Relaxed structures from a DFT study of As on O's site in ZnO (P63mc); neutral

They can include metastable forms, forms that only their symmetry keeps from distorting, and reference structures, such as a clean host or a free molecule. Many lattices were held, and may come from another functional.

A supercell with the defect (1 As, 35 O and 36 Zn atoms, net moment 1 μB), relaxed in r2SCAN:
72
Lattice="9.7223 0 0 4.8612 8.4198 0 0 0 10.4402" pbc="T T T"
Zn 4.853 4.671 0.003
As 9.707 1.851 1.883
O 8.038 4.749 1.946
O 6.513 7.38 1.944
O 3.246 1.842 1.965
O 6.445 1.856 1.961
O 4.83 4.65 1.975
O 11.33 4.702 1.962
O 12.929 7.437 1.958
O 9.73 7.492 1.97
Zn 4.844 0.929 2.597
Zn 3.203 3.72 2.576
Zn 6.474 3.74 2.568
Zn 4.857 6.531 2.566
Zn 11.32 6.533 2.6
Zn 8.13 6.557 2.614
Zn 1.808 0.73 2.74
Zn 9.655 3.981 2.728
Zn 7.83 0.76 2.79
O 4.869 0.933 4.569
O 3.244 3.746 4.557
O 6.473 3.75 4.553
O 4.863 6.536 4.551
O 8.122 6.564 4.583
O 11.341 6.563 4.572
O 1.684 0.897 4.692
O 8.045 0.902 4.712
O 9.72 3.821 4.691
Zn 9.733 1.882 5.103
Zn 3.287 1.903 5.228
Zn 6.436 1.917 5.243
Zn 4.858 4.675 5.208
Zn 8.05 4.707 5.231
Zn 11.391 4.705 5.226
Zn 6.477 7.424 5.233
Zn 12.98 7.422 5.243
Zn 9.734 7.495 5.236
O 9.721 1.87 7.12
O 3.276 1.893 7.185
O 6.443 1.895 7.196
O 4.853 4.672 7.185
O 8.052 4.696 7.186
O 11.38 4.698 7.184
O 6.471 7.432 7.187
O 12.964 7.438 7.196
O 9.724 7.487 7.206
Zn 1.643 0.915 7.665
Zn 8.077 0.92 7.675
Zn 9.716 3.772 7.665
Zn 8.104 6.55 7.845
Zn 4.856 0.931 7.858
Zn 3.242 3.743 7.851
Zn 6.464 3.749 7.854
Zn 4.858 6.527 7.854
Zn 11.335 6.546 7.855
O 1.681 0.892 9.626
O 8.048 0.902 9.643
O 9.715 3.813 9.626
O 4.861 0.94 9.826
O 3.227 3.734 9.825
O 6.48 3.741 9.825
O 4.859 6.544 9.825
O 11.344 6.547 9.823
O 8.108 6.552 9.807
Zn 9.733 1.875 10.019
Zn 3.205 1.848 10.413
Zn 6.512 1.857 10.409
Zn 8.128 4.668 10.412
Zn 11.304 4.659 10.414
Zn 6.485 7.51 10.41
Zn 9.723 7.484 10.425
Zn 12.965 7.514 10.409

A supercell with the defect (1 As, 95 O and 96 Zn atoms, net moment 1 μB), relaxed in r2SCAN:
192
Lattice="12.9631 0 0 6.4815 11.2264 0 0 0 15.6603" pbc="T T T"
As 12.956 1.865 1.912
O 3.278 1.839 1.981
O 6.474 1.88 1.962
O 9.667 1.855 1.982
O 4.83 4.657 1.977
O 8.09 4.664 1.976
O 14.583 4.737 1.979
O 11.261 4.798 1.959
O 6.466 7.474 1.976
O 9.7 7.469 1.956
O 12.965 7.502 1.975
O 16.21 7.472 1.961
O 8.164 10.154 1.958
O 17.779 10.235 1.98
O 11.355 10.287 1.975
O 14.585 10.293 1.976
Zn 4.899 0.924 2.611
Zn 8.047 0.929 2.612
Zn 3.2 3.721 2.598
Zn 6.464 3.748 2.593
Zn 9.728 3.741 2.596
Zn 4.857 6.528 2.592
Zn 8.089 6.538 2.587
Zn 11.324 6.626 2.622
Zn 14.591 6.592 2.613
Zn 9.781 9.295 2.622
Zn 16.166 9.307 2.613
Zn 6.481 9.353 2.595
Zn 12.972 9.362 2.607
Zn 1.833 0.714 2.729
Zn 12.89 4.028 2.722
Zn 11.074 0.768 2.807
O 4.871 0.932 4.589
O 8.094 0.936 4.59
O 3.235 3.74 4.585
O 6.476 3.739 4.577
O 9.716 3.744 4.586
O 4.855 6.545 4.576
O 8.101 6.548 4.573
O 11.341 6.566 4.6
O 14.584 6.562 4.591
O 6.479 9.348 4.585
O 9.734 9.347 4.599
O 16.199 9.349 4.592
O 12.968 9.36 4.587
O 1.675 0.895 4.685
O 11.278 0.898 4.736
O 12.956 3.813 4.686
Zn 12.966 1.876 5.146
Zn 6.48 1.878 5.224
Zn 4.86 4.677 5.204
Zn 8.089 4.681 5.203
Zn 6.478 7.47 5.203
Zn 9.71 7.478 5.228
Zn 12.965 7.493 5.225
Zn 16.21 7.479 5.225
Zn 11.349 10.29 5.224
Zn 14.585 10.293 5.225
Zn 3.274 1.886 5.25
Zn 9.674 1.902 5.277
Zn 11.301 4.705 5.259
Zn 14.612 4.701 5.25
Zn 8.102 10.241 5.26
Zn 17.826 10.232 5.278
O 3.254 1.874 7.222
O 6.481 1.873 7.199
O 9.703 1.877 7.242
O 12.963 1.871 7.161
O 4.867 4.68 7.184
O 8.09 4.68 7.183
O 11.325 4.687 7.229
O 14.593 4.687 7.222
O 6.478 7.471 7.183
O 9.714 7.479 7.201
O 12.963 7.49 7.2
O 16.207 7.482 7.199
O 8.101 10.271 7.229
O 11.347 10.288 7.199
O 14.581 10.289 7.201
O 17.821 10.27 7.243
Zn 1.613 0.936 7.796
Zn 4.87 0.928 7.833
Zn 8.086 0.926 7.845
Zn 11.348 0.938 7.799
Zn 3.254 3.749 7.824
Zn 6.478 3.743 7.831
Zn 12.961 3.736 7.796
Zn 9.7 3.755 7.836
Zn 4.861 6.543 7.831
Zn 8.095 6.543 7.831
Zn 11.342 6.563 7.832
Zn 14.582 6.56 7.833
Zn 6.482 9.328 7.837
Zn 9.735 9.347 7.833
Zn 16.188 9.345 7.845
Zn 12.963 9.356 7.839
O 1.625 0.932 9.786
O 4.876 0.928 9.805
O 8.091 0.928 9.816
O 11.34 0.934 9.79
O 3.255 3.75 9.794
O 6.48 3.742 9.809
O 9.705 3.749 9.805
O 12.963 3.747 9.786
O 4.86 6.547 9.809
O 8.099 6.546 9.808
O 11.344 6.565 9.805
O 14.584 6.565 9.805
O 6.48 9.336 9.805
O 9.738 9.348 9.805
O 16.192 9.349 9.816
O 12.965 9.357 9.814
Zn 3.253 1.876 10.392
Zn 9.715 1.875 10.404
Zn 12.965 1.872 10.391
Zn 4.864 4.679 10.45
Zn 11.333 4.687 10.391
Zn 14.594 4.686 10.392
Zn 9.718 7.482 10.442
Zn 12.964 7.488 10.445
Zn 16.207 7.482 10.45
Zn 8.105 10.277 10.392
Zn 11.347 10.29 10.446
Zn 17.824 10.282 10.403
Zn 6.481 1.875 10.451
Zn 8.094 4.68 10.452
Zn 6.48 7.475 10.452
Zn 14.581 10.29 10.454
O 3.272 1.887 12.366
O 6.482 1.872 12.427
O 9.701 1.884 12.381
O 12.967 1.872 12.382
O 4.86 4.676 12.426
O 8.096 4.677 12.427
O 11.309 4.695 12.364
O 14.614 4.696 12.365
O 6.478 7.477 12.426
O 9.717 7.48 12.416
O 12.964 7.485 12.421
O 16.206 7.484 12.426
O 8.101 10.251 12.365
O 11.344 10.291 12.422
O 14.584 10.291 12.43
O 17.826 10.265 12.38
Zn 1.661 0.908 12.903
Zn 11.316 0.919 12.933
Zn 12.961 3.79 12.903
Zn 4.859 0.937 13.049
Zn 8.104 0.939 13.05
Zn 3.233 3.737 13.046
Zn 9.724 3.741 13.044
Zn 11.339 6.548 13.04
Zn 14.584 6.545 13.047
Zn 6.482 9.354 13.044
Zn 9.721 9.351 13.041
Zn 16.208 9.355 13.049
Zn 6.478 3.742 13.054
Zn 4.86 6.544 13.054
Zn 8.1 6.547 13.052
Zn 12.962 9.354 13.054
O 1.694 0.887 14.86
O 11.308 0.914 14.902
O 12.959 3.829 14.86
O 4.864 0.936 15.028
O 8.111 0.94 15.03
O 3.219 3.73 15.031
O 6.476 3.747 15.033
O 9.731 3.736 15.028
O 4.862 6.541 15.033
O 8.096 6.544 15.031
O 11.343 6.556 15.015
O 14.585 6.551 15.025
O 6.481 9.363 15.027
O 9.729 9.351 15.015
O 12.969 9.359 15.033
O 16.212 9.359 15.029
Zn 13.001 1.892 15.261
Zn 3.217 1.849 15.649
Zn 6.484 1.872 15.638
Zn 9.752 1.861 15.649
Zn 11.364 4.675 15.643
Zn 9.721 7.483 15.639
Zn 12.962 7.482 15.647
Zn 16.206 7.485 15.639
Zn 8.109 10.308 15.642
Zn 11.34 10.29 15.647
Zn 14.591 10.294 15.648
Zn 17.831 10.319 15.649
Zn 4.843 4.667 15.653
Zn 8.108 4.672 15.654
Zn 14.551 4.67 15.65
Zn 6.48 7.49 15.654

A supercell with the defect (1 As, 35 O and 36 Zn atoms, net moment 1 μB), relaxed in HSE06 with r2SCAN's correction to the forces for the k-mesh:
72
Lattice="9.7644 0 0 4.8822 8.4562 0 0 0 10.4873" pbc="T T T"
Zn 4.873 4.69 0.003
As 9.762 1.875 1.869
O 3.258 1.848 1.977
O 6.479 1.863 1.975
O 4.851 4.67 1.985
O 11.379 4.723 1.975
O 8.073 4.767 1.958
O 6.538 7.415 1.957
O 9.771 7.522 1.982
O 12.99 7.478 1.972
Zn 4.865 0.934 2.606
Zn 3.217 3.735 2.591
Zn 6.502 3.758 2.585
Zn 4.878 6.558 2.583
Zn 8.16 6.584 2.619
Zn 11.374 6.563 2.608
Zn 9.696 4.003 2.747
Zn 1.809 0.733 2.754
Zn 7.866 0.766 2.804
O 4.891 0.935 4.589
O 3.256 3.76 4.582
O 6.5 3.765 4.579
O 4.882 6.564 4.578
O 8.154 6.59 4.601
O 11.391 6.591 4.591
O 1.686 0.899 4.712
O 8.087 0.91 4.726
O 9.76 3.835 4.714
Zn 9.778 1.892 5.138
Zn 3.298 1.905 5.248
Zn 4.877 4.694 5.232
Zn 11.436 4.726 5.248
Zn 6.466 1.92 5.263
Zn 8.085 4.727 5.255
Zn 6.505 7.457 5.256
Zn 9.773 7.524 5.255
Zn 13.033 7.458 5.265
O 3.291 1.899 7.214
O 6.472 1.901 7.226
O 9.763 1.878 7.165
O 4.874 4.692 7.22
O 8.089 4.716 7.218
O 11.428 4.719 7.215
O 6.501 7.465 7.218
O 9.766 7.518 7.237
O 13.021 7.472 7.226
Zn 1.655 0.916 7.704
Zn 8.108 0.922 7.715
Zn 9.759 3.793 7.705
Zn 4.878 0.935 7.891
Zn 3.255 3.758 7.882
Zn 6.493 3.764 7.885
Zn 4.879 6.557 7.885
Zn 8.139 6.578 7.88
Zn 11.385 6.575 7.889
O 1.69 0.895 9.673
O 8.079 0.905 9.69
O 9.759 3.832 9.673
O 4.882 0.942 9.869
O 3.241 3.749 9.867
O 6.507 3.756 9.867
O 4.879 6.572 9.867
O 8.142 6.579 9.852
O 11.393 6.576 9.867
Zn 9.772 1.882 10.038
Zn 3.221 1.857 10.462
Zn 6.538 1.866 10.458
Zn 8.161 4.687 10.459
Zn 11.356 4.681 10.463
Zn 6.511 7.54 10.458
Zn 9.764 7.516 10.473
Zn 13.022 7.545 10.457

A supercell with the defect (1 As, 35 O and 36 Zn atoms, net moment 1 μB), relaxed in PBEsol with r2SCAN's correction to the forces for the k-mesh:
72
Lattice="9.708 0 0 4.854 8.4074 0 0 0 10.449" pbc="T T T"
Zn 4.849 4.667 0.005
As 9.687 1.84 1.88
O 8.027 4.735 1.943
O 6.502 7.37 1.943
O 3.244 1.842 1.965
O 6.429 1.855 1.962
O 4.825 4.647 1.976
O 11.317 4.694 1.961
O 12.908 7.426 1.959
O 9.713 7.477 1.969
Zn 4.836 0.922 2.605
Zn 3.203 3.716 2.581
Zn 6.464 3.734 2.574
Zn 4.848 6.526 2.573
Zn 8.116 6.543 2.618
Zn 11.302 6.524 2.608
Zn 1.808 0.732 2.74
Zn 9.646 3.974 2.727
Zn 7.819 0.764 2.796
O 4.861 0.929 4.573
O 3.24 3.741 4.559
O 6.461 3.744 4.556
O 4.853 6.526 4.555
O 8.109 6.553 4.584
O 11.322 6.552 4.575
O 1.681 0.896 4.689
O 8.03 0.901 4.719
O 9.706 3.813 4.685
Zn 9.718 1.877 5.102
Zn 3.281 1.901 5.233
Zn 4.851 4.669 5.218
Zn 8.038 4.697 5.233
Zn 11.374 4.696 5.231
Zn 6.466 7.413 5.236
Zn 9.717 7.482 5.244
Zn 6.424 1.914 5.25
Zn 12.959 7.41 5.251
O 9.705 1.866 7.118
O 3.271 1.889 7.189
O 6.432 1.891 7.204
O 4.845 4.665 7.192
O 8.04 4.688 7.187
O 11.363 4.689 7.187
O 6.461 7.421 7.189
O 12.944 7.427 7.204
O 9.709 7.474 7.212
Zn 1.638 0.913 7.672
Zn 8.066 0.919 7.686
Zn 9.701 3.765 7.67
Zn 4.847 0.928 7.868
Zn 3.237 3.736 7.86
Zn 6.454 3.743 7.862
Zn 4.851 6.518 7.863
Zn 8.09 6.538 7.852
Zn 11.317 6.535 7.865
O 1.681 0.893 9.634
O 9.704 3.813 9.631
O 8.041 0.906 9.656
O 4.856 0.938 9.835
O 3.226 3.73 9.832
O 6.471 3.736 9.832
O 4.852 6.538 9.832
O 8.094 6.542 9.813
O 11.329 6.539 9.832
Zn 9.725 1.88 10.026
Zn 3.202 1.847 10.425
Zn 6.504 1.856 10.422
Zn 8.118 4.66 10.421
Zn 11.291 4.653 10.425
Zn 6.476 7.502 10.421
Zn 9.707 7.472 10.434
Zn 12.948 7.507 10.422
